Relaxed structures: Ru2Al3

In Ru2Al3, a fraction x of the Al atoms was replaced by Ge. Every composition used one cell of 10 atoms with 6 of these sites, and the atoms and the lattice relaxed.

Ru2Al3 (Fmmm), relaxed in r2SCAN (VASP):
{"group": "Fmmm", "cell": {"a": 4.35, "b": 4.351, "c": 14.281}, "sites": [["Al", "4b", 0, 0, 0.5], ["Al", "8i", 0, 0, 0.3059], ["Ru", "8i", 0, 0, 0.1058]]}

Ru2Al3 (Fmmm), relaxed in PBEsol (GPAW):
{"group": "Fmmm", "cell": {"a": 4.35, "b": 4.351, "c": 14.284}, "sites": [["Al", "4a", 0, 0, 0], ["Al", "8i", 0, 0, 0.1939], ["Ru", "8i", 0, 0, 0.3946]]}

Ru4Al5Ge (Cmmm), relaxed in PBEsol (GPAW):
{"group": "Cmmm", "cell": {"a": 4.34, "b": 14.317, "c": 4.349}, "sites": [["Al", "2c", 0, 0.5, 0.5], ["Al", "4i", 0, 0.1952, 0], ["Al", "4j", 0, 0.3063, 0.5], ["Ge", "2a", 0, 0, 0], ["Ru", "4i", 0, 0.3962, 0], ["Ru", "4j", 0, 0.1038, 0.5]]}

Ru4Al3Ge3 (Cmmm), relaxed in r2SCAN (VASP):
{"group": "Cmmm", "cell": {"a": 4.436, "b": 14.103, "c": 4.412}, "sites": [["Al", "2c", 0, 0.5, 0.5], ["Al", "4i", 0, 0.1969, 0], ["Ge", "2a", 0, 0, 0], ["Ge", "4j", 0, 0.3059, 0.5], ["Ru", "4i", 0, 0.3916, 0], ["Ru", "4j", 0, 0.1058, 0.5]]}

Ru4Al3Ge3 (Cmmm), relaxed in PBEsol (GPAW):
{"group": "Cmmm", "cell": {"a": 4.425, "b": 14.104, "c": 4.405}, "sites": [["Al", "2c", 0, 0.5, 0.5], ["Al", "4i", 0, 0.1968, 0], ["Ge", "2a", 0, 0, 0], ["Ge", "4j", 0, 0.3062, 0.5], ["Ru", "4i", 0, 0.3922, 0], ["Ru", "4j", 0, 0.1054, 0.5]]}

Ru4AlGe5 (Amm2), spin-polarized, unstable to distortion according to a learned potential, relaxed in PBEsol (GPAW):
{"group": "Amm2", "cell": {"a": 4.467, "b": 4.467, "c": 14.113}, "sites": [["Al", "2a", 0, 0, 0.1972], ["Ge", "2a", 0, 0, 0.0025], ["Ge", "2a", 0, 0, 0.8045], ["Ge", "2b", 0.5, 0, 0.3036], ["Ge", "2b", 0.5, 0, 0.4995], ["Ge", "2b", 0.5, 0, 0.6944], ["Ru", "2a", 0, 0, 0.3899], ["Ru", "2a", 0, 0, 0.6072], ["Ru", "2b", 0.5, 0, 0.1078], ["Ru", "2b", 0.5, 0, 0.8934]]}

Ru2Ge3 (I4/mmm), spin-polarized, relaxed in r2SCAN (VASP):
{"group": "I4/mmm", "cell": {"a": 3.213, "c": 14.09}, "sites": [["Ge", "2a", 0, 0, 0], ["Ge", "4e", 0, 0, 0.1948], ["Ru", "4e", 0, 0, 0.3879]]}
